Relaxed structures: In5Ga2As7

The amount of Ge in In5Ga2As7 was varied, by putting it in place of one Ga atom (site 1 of 2) in cells of 42 and 28 atoms. In each cell the atoms and the lattice relaxed.

In5Ga2As7 (R3m), relaxed in PBEsol:
{"group": "R3m", "cell": {"a": 4.223, "c": 72.423}, "sites": [["As", "3a", 0, 0, 0.142], ["As", "3a", 0, 0, 0.2842], ["As", "3a", 0, 0, 0.4264], ["As", "3a", 0, 0, 0.5737], ["As", "3a", 0, 0, 0.7158], ["As", "3a", 0, 0, 0.8577], ["As", "3a", 0, 0, 0.9999], ["Ga", "3a", 0, 0, 0.2504], ["Ga", "3a", 0, 0, 0.3925], ["In", "3a", 0, 0, 0.1058], ["In", "3a", 0, 0, 0.5372], ["In", "3a", 0, 0, 0.6794], ["In", "3a", 0, 0, 0.8215], ["In", "3a", 0, 0, 0.9636]]}

In5Ga2As7 (R3m), relaxed in HSE06:
{"group": "R3m", "cell": {"a": 4.234, "c": 72.761}, "sites": [["As", "3a", 0, 0, 0.142], ["As", "3a", 0, 0, 0.2843], ["As", "3a", 0, 0, 0.4265], ["As", "3a", 0, 0, 0.5735], ["As", "3a", 0, 0, 0.7157], ["As", "3a", 0, 0, 0.8577], ["As", "3a", 0, 0, 0.9999], ["Ga", "3a", 0, 0, 0.2505], ["Ga", "3a", 0, 0, 0.3926], ["In", "3a", 0, 0, 0.1058], ["In", "3a", 0, 0, 0.5371], ["In", "3a", 0, 0, 0.6793], ["In", "3a", 0, 0, 0.8215], ["In", "3a", 0, 0, 0.9636]]}

In5Ga2As7 (R3m), relaxed in PBE0:
{"group": "R3m", "cell": {"a": 4.228, "c": 72.717}, "sites": [["As", "3a", 0, 0, 0.0002], ["As", "3a", 0, 0, 0.1423], ["As", "3a", 0, 0, 0.2843], ["As", "3a", 0, 0, 0.4265], ["As", "3a", 0, 0, 0.5736], ["As", "3a", 0, 0, 0.7157], ["As", "3a", 0, 0, 0.858], ["Ga", "3a", 0, 0, 0.6073], ["Ga", "3a", 0, 0, 0.7495], ["In", "3a", 0, 0, 0.0364], ["In", "3a", 0, 0, 0.1785], ["In", "3a", 0, 0, 0.3207], ["In", "3a", 0, 0, 0.4629], ["In", "3a", 0, 0, 0.8942]]}

Ge substituting for Ga (site 1 of 2) in In5Ga2As7 (R3m), 16.7% Ge, relaxed in r2SCAN (doubtful: the k-mesh, or the interpolation on it, may be too coarse):
42
Lattice="-6.3738 -3.6799 0.0004 6.3751 -3.6821 -0.0002 2.1233 1.2259 24.2063" pbc="T T T"
As -2.125 -3.682 0.016
As 2.126 -3.681 0.015
As -0.001 0 0.015
In -2.126 -3.682 2.668
In 2.125 -3.682 2.667
In 6.373 -3.683 2.668
As -4.25 -2.454 3.575
As -0.001 -2.455 3.574
As 4.249 -2.455 3.577
Ga -4.25 -2.453 6.041
Ga 0 -2.455 6.04
Ga 4.25 -2.455 6.042
As 0.002 -4.908 6.746
As -2.125 -1.228 6.744
As 2.124 -1.227 6.743
In 0.001 -4.908 9.394
In -2.125 -1.227 9.389
In 2.124 -1.228 9.389
As -2.126 -3.68 10.323
As 2.127 -3.68 10.324
As 0 -0.002 10.323
In -2.128 -3.679 12.951
In 2.129 -3.679 12.951
In 0 -0.004 12.951
As 2.12 -6.132 13.886
As 0.001 -2.461 13.886
As 4.256 -2.451 13.887
In -4.243 -2.457 16.513
In 4.245 -2.458 16.514
In 0 -2.447 16.512
As -2.125 -1.227 17.431
As 2.125 -1.227 17.431
As 0.002 -4.907 17.469
Ge 0 -4.909 19.941
Ga -2.127 -1.228 19.868
Ga 2.122 -1.229 19.868
As -2.17 -3.654 20.64
As 2.168 -3.657 20.641
As 0 -0.053 20.64
In -2.126 -3.681 23.309
In 2.123 -3.683 23.31
In -0.002 -0.001 23.309

Ge substituting for Ga (site 1 of 2) in In5Ga2As7 (R3m), 16.7% Ge, relaxed in PBEsol (doubtful: the k-mesh, or the interpolation on it, may be too coarse):
42
Lattice="-6.3507 -3.6666 0.0009 6.3532 -3.671 -0.0004 2.1144 1.2208 24.1249" pbc="T T T"
As -2.117 -3.668 0.018
As 2.118 -3.67 0.016
As 0 -0.001 0.017
In -2.119 -3.67 2.659
In 2.116 -3.671 2.657
In -0.003 -0.001 2.658
As -4.236 -2.445 3.564
As -0.001 -2.447 3.564
As 4.233 -2.449 3.566
Ga -4.235 -2.444 6.026
Ga 0 -2.447 6.026
Ga 4.235 -2.447 6.027
As 0.003 -4.891 6.723
As -2.117 -1.223 6.72
As 2.117 -1.223 6.72
In 0.001 -4.892 9.362
In -2.118 -1.223 9.357
In 2.116 -1.224 9.356
As -2.118 -3.668 10.287
As 2.12 -3.668 10.288
As -0.001 -0.002 10.287
In -2.12 -3.666 12.906
In 2.123 -3.667 12.907
In -0.001 -0.005 12.906
As 2.114 -6.111 13.836
As 0.001 -2.453 13.836
As 4.242 -2.443 13.838
In -4.229 -2.448 16.455
In 0 -2.44 16.454
In 4.231 -2.45 16.457
As 0.004 -4.89 17.406
As -2.117 -1.222 17.371
As 2.117 -1.224 17.371
Ga -2.122 -1.225 19.806
Ga 2.113 -1.227 19.805
Ge 0 -4.893 19.878
As -2.157 -3.645 20.573
As 2.155 -3.649 20.574
As 0 -0.048 20.573
In -2.118 -3.67 23.231
In 2.113 -3.673 23.232
In 6.35 -3.671 23.23

Ge substituting for Ga (site 1 of 2) in In5Ga2As7 (R3m), 16.7% Ge, relaxed in HSE06 (doubtful: the k-mesh, or the interpolation on it, may be too coarse):
42
Lattice="-6.3743 -3.6802 -0.0001 6.3743 -3.6802 0.0001 2.125 1.2269 24.2491" pbc="T T T"
As -2.125 -3.685 0.013
As 2.128 -3.678 0.012
As 6.37 -3.678 0.013
In -2.125 -3.682 2.66
In 2.127 -3.679 2.66
In 6.373 -3.679 2.66
As -4.25 -2.453 3.571
As 0 -2.454 3.571
As 4.25 -2.453 3.577
Ga -4.25 -2.453 6.042
Ga 0 -2.454 6.042
Ga 4.25 -2.453 6.045
As 0.001 -4.907 6.771
As -2.125 -1.228 6.768
As 2.124 -1.226 6.768
In 0.001 -4.907 9.418
In -2.125 -1.227 9.415
In 2.125 -1.226 9.415
As -2.126 -3.68 10.346
As 2.126 -3.679 10.346
As 0 -0.001 10.346
In -2.127 -3.679 12.979
In 2.128 -3.679 12.979
In 0 -0.003 12.979
As 2.12 -6.131 13.909
As 0 -2.459 13.909
As 4.254 -2.451 13.909
In -4.246 -2.455 16.542
In 4.246 -2.455 16.542
In 0 -2.449 16.542
As 0 -4.907 17.492
As -2.124 -1.227 17.459
As 2.125 -1.227 17.459
Ga -2.124 -1.226 19.91
Ga 2.125 -1.227 19.91
Ge 0 -4.907 19.984
As -2.182 -3.646 20.684
As 2.181 -3.648 20.683
As 0.001 -0.067 20.684
In -2.129 -3.677 23.344
In 2.129 -3.678 23.344
In 0 -0.005 23.344

Ge substituting for Ga (site 1 of 2) in In5Ga2As7 (R3m), 25% Ge, spin-polarized, relaxed in r2SCAN:
28
Lattice="4.2641 0 0 -2.1321 -3.6928 0 -2.1321 1.2309 -48.1293" pbc="T T T"
As 2.132 1.231 -48.115
In 0 -2.462 -45.482
As -2.132 -1.231 -44.572
Ga -2.132 -1.231 -42.121
As 0 0 -41.398
In 0 0 -38.754
As 0 -2.462 -37.831
In 0 -2.462 -35.203
As -2.132 -1.231 -34.277
In -2.132 -1.231 -31.646
As 0 0 -30.736
Ge 0 0 -28.271
As 0 -2.462 -27.693
In 0 -2.462 -25.022
As -2.132 -1.231 -24.115
In 2.132 -1.231 -21.466
As 0 0 -20.565
Ga 0 0 -18.103
As 0 -2.462 -17.384
In 0 -2.462 -14.733
As 2.132 -1.231 -13.82
In 2.132 -1.231 -11.182
As 0 0 -10.271
In 0 0 -7.633
As 0 -2.462 -6.726
Ga 0 -2.462 -4.271
As 2.132 -1.231 -3.549
In 2.132 -1.231 -0.902

Ge substituting for Ga (site 1 of 2) in In5Ga2As7 (R3m), 25% Ge, spin-polarized, relaxed in PBEsol:
28
Lattice="4.2504 0 0 -2.1252 -3.6809 0 -2.1252 1.227 -47.9562" pbc="T T T"
As 2.125 1.227 -47.947
In 0 -2.454 -45.321
As -2.125 -1.227 -44.418
Ga -2.125 -1.227 -41.967
As 0 0 -41.26
In 0 0 -38.624
As 0 -2.454 -37.706
In 0 -2.454 -35.086
As -2.125 -1.227 -34.166
In -2.125 -1.227 -31.543
As 0 0 -30.638
Ge 0 0 -28.176
As 0 -2.454 -27.586
In 0 -2.454 -24.923
As -2.125 -1.227 -24.019
In 2.125 -1.227 -21.381
As 0 0 -20.482
Ga 0 0 -18.023
As 0 -2.454 -17.313
In 0 -2.454 -14.673
As 2.125 -1.227 -13.765
In 2.125 -1.227 -11.137
As 0 0 -10.232
In 0 0 -7.603
As 0 -2.454 -6.701
Ga 0 -2.454 -4.247
As 2.125 -1.227 -3.538
In 2.125 -1.227 -0.9
